Relaxed structures: Ga2ScInO6

One point defect at a time was put into Ga2ScInO6: Sc vacancy; In vacancy; Ga interstitial. The perfect cell has 40 atoms. Its lattice was held, and the atoms relaxed.

A neutral Sc vacancy in Ga2ScInO6 (R3), 40-atom cell, spin-polarized, relaxed in PBEsol:
{"group": "R3", "cell": {"a": 10.371, "c": 14.021}, "sites": [["Ga", "3a", 0, 0, 0.3406], ["Ga", "3a", 0, 0, 0.6463], ["Ga", "9b", 0.0057, 0.5039, 0.6496], ["Ga", "9b", 0.0062, 0.5004, 0.3516], ["In", "3a", 0, 0, 0.8605], ["In", "9b", 0.0177, 0.5067, 0.8618], ["O", "9b", 0.0018, 0.8498, 0.7438], ["O", "9b", 0.0077, 0.3501, 0.7475], ["O", "9b", 0.011, 0.8082, 0.0764], ["O", "9b", 0.0203, 0.1785, 0.5859], ["O", "9b", 0.0247, 0.6798, 0.5841], ["O", "9b", 0.1555, 0.4746, 0.5878], ["O", "9b", 0.1633, 0.0234, 0.2592], ["O", "9b", 0.174, 0.6835, 0.0806], ["Sc", "9b", 0.0032, 0.5027, 0.1421]]}

A neutral In vacancy in Ga2ScInO6 (R3), 40-atom cell, spin-polarized, relaxed in PBEsol:
{"group": "R3", "cell": {"a": 10.371, "c": 14.021}, "sites": [["Ga", "3a", 0, 0, 0.3554], ["Ga", "3a", 0, 0, 0.6627], ["Ga", "9b", 0.1686, 0.8305, 0.9841], ["Ga", "9b", 0.1691, 0.8302, 0.6865], ["In", "9b", 0.1679, 0.8311, 0.1953], ["O", "9b", 0.0037, 0.3484, 0.7475], ["O", "9b", 0.0113, 0.848, 0.7381], ["O", "9b", 0.0144, 0.8311, 0.0777], ["O", "9b", 0.0263, 0.6742, 0.584], ["O", "9b", 0.0276, 0.1761, 0.5827], ["O", "9b", 0.1365, 0.4557, 0.5892], ["O", "9b", 0.1523, 0.0109, 0.2535], ["O", "9b", 0.1675, 0.6796, 0.0782], ["Sc", "3a", 0, 0, 0.1424], ["Sc", "9b", 0.1731, 0.8221, 0.4753]]}

A neutral Ga interstitial in Ga2ScInO6 (R3), 40-atom cell, relaxed in PBEsol:
{"group": "R3", "cell": {"a": 10.371, "c": 14.021}, "sites": [["Ga", "3a", 0, 0, 0.3327], ["Ga", "3a", 0, 0, 0.4895], ["Ga", "3a", 0, 0, 0.6714], ["Ga", "9b", 0.0021, 0.5038, 0.6532], ["Ga", "9b", 0.1689, 0.3393, 0.6868], ["In", "3a", 0, 0, 0.8865], ["In", "9b", 0.0089, 0.5102, 0.8647], ["O", "9b", 0.0023, 0.3499, 0.7439], ["O", "9b", 0.0076, 0.8373, 0.0743], ["O", "9b", 0.0168, 0.1596, 0.5763], ["O", "9b", 0.0216, 0.8602, 0.7487], ["O", "9b", 0.0345, 0.6829, 0.5876], ["O", "9b", 0.1292, 0.6794, 0.0807], ["O", "9b", 0.1427, 0.465, 0.5875], ["O", "9b", 0.1606, 0.0247, 0.2501], ["Sc", "3a", 0, 0, 0.1385], ["Sc", "9b", 0.1736, 0.3482, 0.4735]]}
